Trigonal TiTaNb from first principles

The starting structure is a calculated one from the Alexandria database (agm001259673).

PBEsol: plane-wave DFT (our DFT code), gave the structure
PET-OMat-S: machine-learned potential, relaxed for itself

Computing times, on virtual CPUs of a shared AMD EPYC server
Method | k-points | One run
PBEsol (our DFT code) | 9×9×13 | 27 s on 1 CPU
r2SCAN (our DFT code) | 9×9×13 | 48 s on 1 CPU
TASK (VASP) | 9×9×13 | not given
HSE06 (our DFT code) | 7×7×11 | 49 s on 2 CPUs
RPA@r2SCAN (VASP) | n/a | not given
PET-OMat-S | n/a | under 1 s on 1 CPU
PBEsol+DMFT (w2dynamics) | 20×14×14 | not given
One run is the wall time to compute the 3-atom cell from scratch, at fixed geometry with those k-points, plus any analysis of its bands, orbitals and charges, which differs between methods. The RPA's time for a cell covers about twenty starts of its program, on the primitive cell and several k-meshes, which count as one run. DMFT's k-points and times are for primitive cells, which can have fewer atoms, and one run covers its bands and all the iterations of its loop.

The plasma energy is the unscreened one, from the bands' slopes on the Fermi surface, which was sampled on a fine grid of its own, and not on the k-mesh. It is not the plasmon's energy, which is shifted by transitions between bands. Among metals that have been measured, Drude fits to optical data mostly come within 10% of such values for simple and noble metals. They are up to about 40% lower for transition metals and their compounds, and lower still for strongly correlated ones. The mean over directions is a root mean square. Spin-orbit coupling can matter with Ta: in tests on metals with 5d elements, it lowered the plasma energy by 5% typically and 17% at most. The resistivity is only the part that phonons cause in a perfect, ordered crystal, by the Boltzmann equation with harmonic phonons and no thermal expansion. In tests, half of 74 compounds measured 1.1 to 2 times r2SCAN's value, or 1.2 to 2.1 times PBEsol's, in part from their defects. A quarter measured more, carbides often several times as much, and a few about a third less than was computed. Spin-orbit coupling is left out, and can matter with Ta: in tests with Ta, W, Re, Ir and Pt, leaving it out put the resistivity 4 to 36% low. With a mean free path under about 3 nm a real metal's resistivity begins to saturate. That is left out, and may be why PBEsol puts titanium's and vanadium's about 25% high. The mean over directions is the inverse of the mean conductivity, and is near a polycrystal's value.

The crystal is trigonal (P3m1). Its primitive cell in POSCAR format:
TiTaNb
1.0
4.5923 0 0
-2.2961 3.977 0
0 0 2.827
Ti Nb Ta
1 1 1
Direct
0 0 0.9994
0.6667 0.3333 0.3312
0.3333 0.6667 0.6075

Method | Formation energy (eV/atom) | Volume per atom (Å³) | Resistivity from phonons at 300 K (mean over directions), in μΩ cm | Drude plasma energy (mean over directions), in eV
PBEsol | 0.021 | 17.21 | 49.5 | 5.31
PET-OMat-S | 0.018 | 17.90 | n/a | n/a

It has no band gap in PBEsol, and the states at the Fermi level are mainly Ti d, Nb d and Ta d. It has none in HSE06 either. Dynamical mean-field theory (PBEsol+DMFT in w2dynamics; U = 3 eV and J = 0.48 eV on Nb d; U = 3.7 eV and J = 0.57 eV on Ti d) describes the paramagnet at 600 K. Such results depend on U and J. The paramagnet is a Fermi liquid. It has a mass enhancement of 1.1 and no large unscreened d moment.

A sample of this composition has been made, with a cell that fits Im-3m (Zýka et al., 2019).

At 0 K, PBEsol finds no imaginary vibration in a supercell of 135 atoms, though r2SCAN in our DFT code finds an imaginary vibration in a supercell of 135 atoms, which may only come from too few k-points. In PBEsol it is unstable against its elements. The RPA's numerical error is about 5 meV per atom in a crystal with a clear gap and 15 in one without, or at times three times that, so it doesn't resolve smaller differences. In RPA@r2SCAN (VASP), at the PBEsol geometry and so with some strain energy, this crystal's formation energy from the elements is 0.051 eV/atom.